Relaxed structures: Hg3Zn2Se5

A uniaxial stress strained Hg3Zn2Se5 along [100]. Positive strain is tensile. Indices refer to the conventional cell of the ordered crystal (Cm). On the cubic axes of the simpler crystal in which Zn and Hg aren't told apart, [100] is of the type <332>. The atoms and the rest of the lattice relaxed, so that the only stress is the imposed one.

Hg3Zn2Se5 (Cm), relaxed in PBEsol (VASP):
{"group": "Cm", "cell": {"a": 13.919, "b": 4.182, "c": 10.291, "beta": 119.27}, "sites": [["Hg", "2a", 0.2006, 0, 0.7893], ["Hg", "2a", 0.2978, 0.5, 0.1989], ["Hg", "2a", 0.3985, 0, 0.6082], ["Se", "2a", 0.0045, 0, 0.7738], ["Se", "2a", 0.0915, 0.5, 0.1477], ["Se", "2a", 0.1851, 0, 0.5226], ["Se", "2a", 0.3115, 0.5, 0.9509], ["Se", "2a", 0.4106, 0, 0.3585], ["Zn", "2a", 0.004, 0, 0.0108], ["Zn", "2a", 0.0959, 0.5, 0.3893]]}

Hg3Zn2Se5 (Cm), relaxed in vdW-DF2 (VASP):
{"group": "Cm", "cell": {"a": 14.66, "b": 4.391, "c": 10.831, "beta": 119.23}, "sites": [["Hg", "2a", 0.2011, 0, 0.7879], ["Hg", "2a", 0.2972, 0.5, 0.1996], ["Hg", "2a", 0.3989, 0, 0.6093], ["Se", "2a", 0.0054, 0, 0.7767], ["Se", "2a", 0.0903, 0.5, 0.1474], ["Se", "2a", 0.1841, 0, 0.5199], ["Se", "2a", 0.3126, 0.5, 0.9516], ["Se", "2a", 0.4122, 0, 0.3594], ["Zn", "2a", 0.0031, 0, 0.0107], ["Zn", "2a", 0.0951, 0.5, 0.3874]]}

Hg3Zn2Se5 (Cm), +1% uniaxial strain along [100], relaxed in r2SCAN (VASP):
{"group": "Cm", "cell": {"a": 14.158, "b": 4.198, "c": 10.359, "beta": 119.73}, "sites": [["Hg", "2a", 0.1995, 0, 0.7885], ["Hg", "2a", 0.2964, 0.5, 0.1982], ["Hg", "2a", 0.398, 0, 0.6074], ["Se", "2a", 0.0054, 0, 0.7752], ["Se", "2a", 0.0918, 0.5, 0.1482], ["Se", "2a", 0.1856, 0, 0.5223], ["Se", "2a", 0.3126, 0.5, 0.9514], ["Se", "2a", 0.412, 0, 0.3588], ["Zn", "2a", 0.0033, 0, 0.0109], ["Zn", "2a", 0.0955, 0.5, 0.3891]]}

Hg3Zn2Se5 (Cm), +1% uniaxial strain along [100], relaxed in PBEsol (VASP):
{"group": "Cm", "cell": {"a": 14.058, "b": 4.176, "c": 10.291, "beta": 119.75}, "sites": [["Hg", "2a", 0.1997, 0, 0.7898], ["Hg", "2a", 0.297, 0.5, 0.1986], ["Hg", "2a", 0.3974, 0, 0.607], ["Se", "2a", 0.0049, 0, 0.7737], ["Se", "2a", 0.0923, 0.5, 0.148], ["Se", "2a", 0.1857, 0, 0.5233], ["Se", "2a", 0.3123, 0.5, 0.9515], ["Se", "2a", 0.4114, 0, 0.3586], ["Zn", "2a", 0.0036, 0, 0.0103], ["Zn", "2a", 0.0956, 0.5, 0.3892]]}

Hg3Zn2Se5 (Cm), +1% uniaxial strain along [100], relaxed in vdW-DF2 (VASP):
{"group": "Cm", "cell": {"a": 14.806, "b": 4.386, "c": 10.832, "beta": 119.7}, "sites": [["Hg", "2a", 0.2005, 0, 0.7887], ["Hg", "2a", 0.2967, 0.5, 0.1992], ["Hg", "2a", 0.3976, 0, 0.6083], ["Se", "2a", 0.0058, 0, 0.7764], ["Se", "2a", 0.091, 0.5, 0.1478], ["Se", "2a", 0.1844, 0, 0.5205], ["Se", "2a", 0.3136, 0.5, 0.9521], ["Se", "2a", 0.4127, 0, 0.3595], ["Zn", "2a", 0.0032, 0, 0.0102], ["Zn", "2a", 0.0946, 0.5, 0.3874]]}

Hg3Zn2Se5 (Cm), +2% uniaxial strain along [100], relaxed in r2SCAN (VASP):
{"group": "Cm", "cell": {"a": 14.298, "b": 4.192, "c": 10.36, "beta": 120.22}, "sites": [["Hg", "2a", 0.1988, 0, 0.7894], ["Hg", "2a", 0.2958, 0.5, 0.1983], ["Hg", "2a", 0.3966, 0, 0.6062], ["Se", "2a", 0.0057, 0, 0.7748], ["Se", "2a", 0.0925, 0.5, 0.1483], ["Se", "2a", 0.1861, 0, 0.5231], ["Se", "2a", 0.3135, 0.5, 0.9521], ["Se", "2a", 0.4129, 0, 0.3591], ["Zn", "2a", 0.0029, 0, 0.01], ["Zn", "2a", 0.0953, 0.5, 0.3888]]}

Hg3Zn2Se5 (Cm), +2% uniaxial strain along [100], relaxed in PBEsol (VASP):
{"group": "Cm", "cell": {"a": 14.198, "b": 4.171, "c": 10.293, "beta": 120.25}, "sites": [["Hg", "2a", 0.1037, 0.5, 0.3941], ["Hg", "2a", 0.2036, 0, 0.8016], ["Hg", "2a", 0.3011, 0.5, 0.2097], ["Se", "2a", 0.0878, 0.5, 0.6411], ["Se", "2a", 0.1869, 0, 0.0479], ["Se", "2a", 0.3139, 0.5, 0.476], ["Se", "2a", 0.407, 0, 0.8518], ["Se", "2a", 0.4947, 0.5, 0.2265], ["Zn", "2a", 0.4047, 0, 0.611], ["Zn", "2a", 0.4968, 0.5, 0.9902]]}

Hg3Zn2Se5 (Cm), +2% uniaxial strain along [100], relaxed in vdW-DF2 (VASP):
{"group": "Cm", "cell": {"a": 14.952, "b": 4.382, "c": 10.836, "beta": 120.18}, "sites": [["Hg", "2a", 0.1036, 0.5, 0.3927], ["Hg", "2a", 0.2038, 0, 0.8008], ["Hg", "2a", 0.3, 0.5, 0.2106], ["Se", "2a", 0.0866, 0.5, 0.6403], ["Se", "2a", 0.1856, 0, 0.0473], ["Se", "2a", 0.3154, 0.5, 0.479], ["Se", "2a", 0.4085, 0, 0.8521], ["Se", "2a", 0.4939, 0.5, 0.2239], ["Zn", "2a", 0.4057, 0, 0.6127], ["Zn", "2a", 0.4971, 0.5, 0.9906]]}

Hg3Zn2Se5 (Cm), +3% uniaxial strain along [100], relaxed in r2SCAN (VASP):
{"group": "Cm", "cell": {"a": 14.438, "b": 4.188, "c": 10.362, "beta": 120.72}, "sites": [["Hg", "2a", 0.1049, 0.5, 0.3954], ["Hg", "2a", 0.2051, 0, 0.8029], ["Hg", "2a", 0.3018, 0.5, 0.2095], ["Se", "2a", 0.0869, 0.5, 0.6412], ["Se", "2a", 0.1852, 0, 0.0474], ["Se", "2a", 0.3136, 0.5, 0.476], ["Se", "2a", 0.4067, 0, 0.8509], ["Se", "2a", 0.494, 0.5, 0.2259], ["Zn", "2a", 0.4052, 0, 0.6103], ["Zn", "2a", 0.4965, 0.5, 0.9905]]}

Hg3Zn2Se5 (Cm), +3% uniaxial strain along [100], relaxed in PBEsol (VASP):
{"group": "Cm", "cell": {"a": 14.337, "b": 4.166, "c": 10.296, "beta": 120.75}, "sites": [["Hg", "2a", 0.105, 0.5, 0.3952], ["Hg", "2a", 0.204, 0, 0.8017], ["Hg", "2a", 0.3019, 0.5, 0.2092], ["Se", "2a", 0.087, 0.5, 0.6408], ["Se", "2a", 0.1861, 0, 0.0474], ["Se", "2a", 0.3134, 0.5, 0.4754], ["Se", "2a", 0.4062, 0, 0.8516], ["Se", "2a", 0.4943, 0.5, 0.2268], ["Zn", "2a", 0.405, 0, 0.6112], ["Zn", "2a", 0.4971, 0.5, 0.9908]]}

Hg3Zn2Se5 (Cm), +3% uniaxial strain along [100], relaxed in vdW-DF2 (VASP):
{"group": "Cm", "cell": {"a": 15.099, "b": 4.377, "c": 10.842, "beta": 120.69}, "sites": [["Hg", "2a", 0.1994, 0, 0.79], ["Hg", "2a", 0.2958, 0.5, 0.1996], ["Hg", "2a", 0.3955, 0, 0.6063], ["Se", "2a", 0.0063, 0, 0.7759], ["Se", "2a", 0.0919, 0.5, 0.1478], ["Se", "2a", 0.1851, 0, 0.5216], ["Se", "2a", 0.315, 0.5, 0.9533], ["Se", "2a", 0.4143, 0, 0.36], ["Zn", "2a", 0.0021, 0, 0.0086], ["Zn", "2a", 0.0945, 0.5, 0.3871]]}

Hg3Zn2Se5 (Cm), +3% uniaxial strain along [100], other dimensions held, relaxed in r2SCAN (VASP):
{"group": "Cm", "cell": {"a": 14.438, "b": 4.204, "c": 10.435, "beta": 119.99}, "sites": [["Hg", "2a", 0.1992, 0, 0.7906], ["Hg", "2a", 0.2958, 0.5, 0.1982], ["Hg", "2a", 0.3958, 0, 0.6056], ["Se", "2a", 0.0056, 0, 0.7738], ["Se", "2a", 0.0928, 0.5, 0.1486], ["Se", "2a", 0.1862, 0, 0.524], ["Se", "2a", 0.3141, 0.5, 0.9526], ["Se", "2a", 0.4126, 0, 0.3589], ["Zn", "2a", 0.0031, 0, 0.0089], ["Zn", "2a", 0.0947, 0.5, 0.3889]]}

Hg3Zn2Se5 (Cm), +3% uniaxial strain along [100], other dimensions held, relaxed in PBEsol (VASP):
{"group": "Cm", "cell": {"a": 14.337, "b": 4.182, "c": 10.366, "beta": 120.0}, "sites": [["Hg", "2a", 0.1988, 0, 0.7909], ["Hg", "2a", 0.2964, 0.5, 0.1985], ["Hg", "2a", 0.396, 0, 0.6052], ["Se", "2a", 0.0052, 0, 0.7729], ["Se", "2a", 0.0933, 0.5, 0.1484], ["Se", "2a", 0.1867, 0, 0.5249], ["Se", "2a", 0.3132, 0.5, 0.9523], ["Se", "2a", 0.4123, 0, 0.3586], ["Zn", "2a", 0.0027, 0, 0.0091], ["Zn", "2a", 0.0953, 0.5, 0.3892]]}

Hg3Zn2Se5 (Cm), +3% uniaxial strain along [100], other dimensions held, relaxed in vdW-DF2 (VASP):
{"group": "Cm", "cell": {"a": 15.099, "b": 4.391, "c": 10.91, "beta": 119.96}, "sites": [["Hg", "2a", 0.1998, 0, 0.79], ["Hg", "2a", 0.2964, 0.5, 0.1995], ["Hg", "2a", 0.3962, 0, 0.6067], ["Se", "2a", 0.0058, 0, 0.7757], ["Se", "2a", 0.0917, 0.5, 0.1479], ["Se", "2a", 0.185, 0, 0.5218], ["Se", "2a", 0.3145, 0.5, 0.9528], ["Se", "2a", 0.4138, 0, 0.3597], ["Zn", "2a", 0.0022, 0, 0.0088], ["Zn", "2a", 0.0946, 0.5, 0.3872]]}
